Relaxed structures: Fe

Biaxial strain was applied to pure Fe in the (001) plane. Positive strain is tensile. The atoms and the rest of the lattice relaxed, so that the only stress is the imposed one.

Fe (I4/mmm), -0.5% biaxial strain in the (001) plane, spin-polarized, relaxed in PBE (GPAW):
{"group": "I4/mmm", "cell": {"a": 2.418, "c": 3.716}, "sites": [["Fe", "2a", 0, 0, 0]]}

Fe (I4/mmm), -1% biaxial strain in the (001) plane, spin-polarized, relaxed in PBE (GPAW):
{"group": "I4/mmm", "cell": {"a": 2.406, "c": 3.731}, "sites": [["Fe", "2a", 0, 0, 0]]}

Fe (I4/mmm), -1.5% biaxial strain in the (001) plane, spin-polarized, relaxed in PBE (GPAW):
{"group": "I4/mmm", "cell": {"a": 2.394, "c": 3.746}, "sites": [["Fe", "2a", 0, 0, 0]]}

Fe (I4/mmm), -1.5% biaxial strain in the (001) plane, other dimensions held, spin-polarized, relaxed in PBE (GPAW):
{"group": "I4/mmm", "cell": {"a": 2.394, "c": 3.701}, "sites": [["Fe", "2a", 0, 0, 0]]}
